Relaxed structures: RhPtCu6

In RhPtCu6, every Rh atom was replaced by Co, Ag or Ir. Each began in the structure of RhPtCu6, and the atoms and the lattice relaxed within its symmetry.

RhPtCu6 (P-6m2), relaxed in PBE (Quantum ESPRESSO):
{"group": "P-6m2", "cell": {"a": 5.256, "c": 4.259}, "sites": [["Cu", "3j", 0.1631, 0.3262, 0], ["Cu", "3k", 0.3309, 0.1655, 0.5], ["Pt", "1d", "1/3", "2/3", 0.5], ["Rh", "1e", "2/3", "1/3", 0]]}

CoPtCu6 (P-6m2), spin-polarized, relaxed in PBE (Quantum ESPRESSO):
{"group": "P-6m2", "cell": {"a": 5.201, "c": 4.225}, "sites": [["Co", "1e", "2/3", "1/3", 0], ["Cu", "3j", 0.1628, 0.3255, 0], ["Cu", "3k", 0.3366, 0.1683, 0.5], ["Pt", "1d", "1/3", "2/3", 0.5]]}

AgPtCu6 (P-6m2), relaxed in PBE (Quantum ESPRESSO):
{"group": "P-6m2", "cell": {"a": 5.291, "c": 4.32}, "sites": [["Ag", "1e", "2/3", "1/3", 0], ["Cu", "3j", 0.1648, 0.3297, 0], ["Cu", "3k", 0.3218, 0.1609, 0.5], ["Pt", "1d", "1/3", "2/3", 0.5]]}

IrPtCu6 (P-6m2), relaxed in PBE (Quantum ESPRESSO):
{"group": "P-6m2", "cell": {"a": 5.257, "c": 4.266}, "sites": [["Cu", "3j", 0.1629, 0.3258, 0], ["Cu", "3k", 0.3339, 0.167, 0.5], ["Ir", "1e", "2/3", "1/3", 0], ["Pt", "1d", "1/3", "2/3", 0.5]]}
